Crystal record: SrBPF10 (P-62m)

This crystal was built from BaBPF10 (P-62m) by replacing Ba by Sr.

VASP relaxed the cell in PBE, with PBE PAW potentials (B, F, P, Sr_sv), a 520 eV cutoff, Gaussian smearing of 0.02 eV. That geometry also served for the hybrid PBE0@PBE (GPAW) and r2SCAN (Quantum ESPRESSO). A copy was also relaxed with the machine-learned potential PET-MAD-S 1.6.

Computing times, on virtual CPUs of a shared server
Method | k-points | One run
PBE (VASP) | 2×2×3 | not given
r2SCAN (Quantum ESPRESSO) | 2×2×3 | 3.1 min on 16 CPUs
PBE0@PBE (GPAW) | 1×1×2 | not given
PET-MAD-S 1.6 | n/a | under 1 s on 1 CPU
One run is the wall time to compute the 39-atom cell from scratch, at fixed geometry with those k-points, plus any analysis of its bands, orbitals and charges, which differs between methods.

The formation energy's elemental references include orthorhombic P.

Property | Method and value
Band gap (eV) | PBE gives 7.26, PBE0@PBE gives 10.52, r2SCAN gives 8.13
Formation energy (eV/atom) | PBE gives −3.036, PET-MAD-S 1.6 gives −3.321
Volume per atom (Å³) | PBE gives 13.78, PET-MAD-S 1.6 gives 13.14
Harmonic-mean electron mass (m_e) | PBE gives 0.706

In PBE the gap is direct; the valence edge is mainly F p; the conduction edge is mainly P s, F s and F p.

At 0 K, PET-MAD-S 1.6 finds it unstable, with imaginary vibration at the zone centre (down to 49i cm⁻¹).

The crystal is hexagonal, P-62m (No. 189), with a = 10.172 Å, c = 5.996 Å. Its sites are B 3f (0, 0.7515, 0); F 3g (0, 0.5989, 1/2), 3g (0, 0.2809, 1/2), 12l (0.1325, 0.5059, 0.306), 6i (0, 0.8313, 0.193), 6j (0.2640, 0.3948, 0); P 3g (0, 0.4412, 1/2); Sr 1b (0, 0, 1/2), 2c (1/3, 2/3, 0). B has 4 F at 1.41 to 1.42 Å; P has 6 F at 1.60 to 1.65 Å.